Relaxed structures: ScV2AlO6

One point defect at a time was put into ScV2AlO6: O vacancy (site 2 of 2); Sc-on-Al antisite; V vacancy (site 2 of 2). The perfect cell has 40 atoms. Its lattice was held, and the atoms relaxed.

ScV2AlO6 (R3), spin-polarized, relaxed in r2SCAN:
{"group": "R3", "cell": {"a": 5.041, "c": 13.678}, "sites": [["Al", "3a", 0, 0, 0.5072], ["O", "9b", 0.0085, 0.653, 0.778], ["O", "9b", 0.0499, 0.3674, 0.2713], ["Sc", "3a", 0, 0, 0.001], ["V", "3a", 0, 0, 0.2054], ["V", "3a", 0, 0, 0.7095]]}

ScV2AlO6 (R3), spin-polarized, relaxed in PBEsol:
{"group": "R3", "cell": {"a": 5.01, "c": 13.659}, "sites": [["Al", "3a", 0, 0, 0.4923], ["O", "9b", 0.0194, 0.676, 0.555], ["O", "9b", 0.0207, 0.303, 0.3947], ["Sc", "3a", 0, 0, 0.9991], ["V", "3a", 0, 0, 0.292], ["V", "3a", 0, 0, 0.7963]]}

A neutral O vacancy (site 2 of 2) in ScV2AlO6 (R3), 40-atom cell, spin-polarized, relaxed in r2SCAN (doubtful: the cells may differ in a second way, such as a distortion that only some of them made, so their differences needn't come from the stated change):
39
Lattice="-5.041 -2.9104 4.5592 -5.041 2.9104 -4.5592 0 -5.8209 -4.5592" pbc="T T T"
Al -7.569 -4.37 -6.715
Al -2.546 -4.364 -6.746
Al -5.017 0.013 -6.728
V -5.079 -2.897 -6.297
O -6.134 -4.322 -5.352
O -3.328 -3.115 -5.444
O -5.713 -1.324 -5.38
Sc -0.039 -5.811 -4.547
Sc -2.503 -1.49 -4.548
V -7.621 -4.423 -3.974
V -2.527 -4.352 -3.986
V -5.04 -0.015 -3.945
O -6.684 -5.872 -3.077
O -9.346 -4.378 -3.06
O -4.135 -1.544 -3.072
O -1.577 -5.909 -3.011
O -4.298 -4.393 -3.041
O -1.636 -2.78 -3.023
O -6.838 -0.065 -3.016
O -4.219 1.53 -3.034
Al -4.92 -2.915 -2.111
V -5.058 -5.844 -1.781
V -2.487 -1.443 -1.759
V -7.575 -1.472 -1.702
O -6.106 -7.182 -0.867
O -5.712 -4.2 -0.891
O -8.564 -2.871 -0.854
O -5.822 -1.67 -0.921
O -8.308 0.178 -0.89
O -3.193 0.15 -0.857
O -3.282 -6.018 -0.823
O -3.542 -2.818 -0.841
O -0.73 -1.693 -0.826
Sc -2.549 -4.34 0.008
Sc -5.029 0.004 -0.012
V -5.048 -2.901 0.599
O -4.076 -4.429 1.545
O -6.808 -2.945 1.525
O -4.176 -1.304 1.515

A neutral O vacancy (site 2 of 2) in ScV2AlO6 (R3), 40-atom cell, spin-polarized, relaxed in PBEsol:
39
Lattice="-5.0095 -2.8923 4.553 -5.0095 2.8923 -4.553 0 -5.7845 -4.553" pbc="T T T"
Al -7.523 -4.341 -6.712
Al -2.507 -4.339 -6.722
Al -5.004 0.003 -6.729
V -5.015 -2.9 -6.314
O -6.054 -4.232 -5.359
O -3.312 -3.118 -5.389
O -5.662 -1.322 -5.381
Sc -10 -5.79 -4.542
Sc -5 -5.778 -4.535
Sc -2.505 -1.45 -4.547
V -7.521 -4.341 -3.96
V -2.496 -4.347 -3.988
V -5.012 -0.008 -3.991
O -6.607 -5.804 -3.011
O -1.594 -5.832 -3.024
O -9.259 -4.381 -3.024
O -4.254 -4.387 -3.034
O -1.666 -2.808 -3.03
O -4.096 -1.492 -3.032
O -6.75 -0.051 -3.026
O -4.175 1.533 -3.029
Al -5.01 -2.895 -2.177
V -5.008 -5.797 -1.766
V -7.496 -1.474 -1.778
V -2.499 -1.444 -1.776
O -8.177 0.153 -0.88
O -6.046 -7.15 -0.838
O -3.309 -5.989 -0.826
O -5.661 -4.207 -0.844
O -8.548 -2.799 -0.845
O -3.56 -2.788 -0.847
O -5.852 -1.683 -0.829
O -0.807 -1.67 -0.842
O -3.163 0.131 -0.844
Sc -2.514 -4.309 -0.006
V -5.015 -2.895 0.556
O -4.091 -4.372 1.524
O -6.753 -2.933 1.522
O -4.178 -1.357 1.515

A neutral Sc-on-Al antisite in ScV2AlO6 (R3), 40-atom cell, spin-polarized, relaxed in r2SCAN:
{"group": "R3", "cell": {"a": 10.082, "c": 13.678}, "sites": [["Al", "9b", 0.1666, 0.8321, 0.8411], ["O", "9b", 0.0055, 0.3613, 0.6054], ["O", "9b", 0.0079, 0.6692, 0.444], ["O", "9b", 0.0117, 0.1909, 0.4426], ["O", "9b", 0.0163, 0.8574, 0.608], ["O", "9b", 0.0169, 0.8277, 0.937], ["O", "9b", 0.162, 0.4916, 0.4458], ["O", "9b", 0.1625, 0.0099, 0.1119], ["O", "9b", 0.1728, 0.6888, 0.9396], ["Sc", "3a", 0, 0, 0.0032], ["Sc", "3a", 0, 0, 0.4984], ["Sc", "9b", 0.167, 0.3368, 0.3321], ["V", "3a", 0, 0, 0.2063], ["V", "3a", 0, 0, 0.71], ["V", "9b", 0.0043, 0.5036, 0.7096], ["V", "9b", 0.1692, 0.3402, 0.5385]]}

A neutral Sc-on-Al antisite in ScV2AlO6 (R3), 40-atom cell, spin-polarized, relaxed in PBEsol:
{"group": "R3", "cell": {"a": 10.019, "c": 13.659}, "sites": [["Al", "9b", 0.1665, 0.8331, 0.8408], ["O", "9b", 0.008, 0.6721, 0.446], ["O", "9b", 0.0097, 0.3599, 0.6041], ["O", "9b", 0.0106, 0.1897, 0.4425], ["O", "9b", 0.0159, 0.8252, 0.9377], ["O", "9b", 0.0186, 0.8584, 0.6112], ["O", "9b", 0.1617, 0.0067, 0.1114], ["O", "9b", 0.1641, 0.4932, 0.4455], ["O", "9b", 0.1763, 0.691, 0.94], ["Sc", "3a", 0, 0, 0.0015], ["Sc", "3a", 0, 0, 0.5013], ["Sc", "9b", 0.1667, 0.3359, 0.3329], ["V", "3a", 0, 0, 0.2041], ["V", "3a", 0, 0, 0.7086], ["V", "9b", 0.0037, 0.5026, 0.7072], ["V", "9b", 0.1683, 0.3368, 0.5371]]}

A neutral V vacancy (site 2 of 2) in ScV2AlO6 (R3), 40-atom cell, spin-polarized, relaxed in r2SCAN:
{"group": "R3", "cell": {"a": 10.082, "c": 13.678}, "sites": [["Al", "3a", 0, 0, 0.5067], ["Al", "9b", 0.1656, 0.341, 0.8415], ["O", "9b", 0.0002, 0.6721, 0.7785], ["O", "9b", 0.0041, 0.3568, 0.6021], ["O", "9b", 0.0045, 0.1788, 0.1026], ["O", "9b", 0.0096, 0.8585, 0.6038], ["O", "9b", 0.0101, 0.1716, 0.4431], ["O", "9b", 0.0116, 0.8304, 0.9414], ["O", "9b", 0.1611, 0.4869, 0.4451], ["O", "9b", 0.1648, 0.7016, 0.9442], ["Sc", "3a", 0, 0, 0.0202], ["Sc", "9b", 0.0039, 0.5005, 0.9964], ["V", "3a", 0, 0, 0.7109], ["V", "9b", 0.1649, 0.8297, 0.0426], ["V", "9b", 0.1667, 0.8257, 0.5397]]}

A neutral V vacancy (site 2 of 2) in ScV2AlO6 (R3), 40-atom cell, spin-polarized, relaxed in PBEsol:
{"group": "R3", "cell": {"a": 10.019, "c": 13.659}, "sites": [["Al", "3a", 0, 0, 0.5066], ["Al", "9b", 0.1683, 0.3419, 0.8414], ["O", "9b", 0.0004, 0.1758, 0.1025], ["O", "9b", 0.0073, 0.6717, 0.4454], ["O", "9b", 0.0089, 0.3576, 0.6013], ["O", "9b", 0.0098, 0.826, 0.9425], ["O", "9b", 0.0105, 0.173, 0.444], ["O", "9b", 0.0137, 0.8599, 0.6059], ["O", "9b", 0.1657, 0.4927, 0.4458], ["O", "9b", 0.1671, 0.6997, 0.9426], ["Sc", "3a", 0, 0, 0.0216], ["Sc", "9b", 0.0066, 0.5024, 0.997], ["V", "3a", 0, 0, 0.7094], ["V", "9b", 0.0007, 0.5033, 0.7076], ["V", "9b", 0.1671, 0.8274, 0.5384]]}
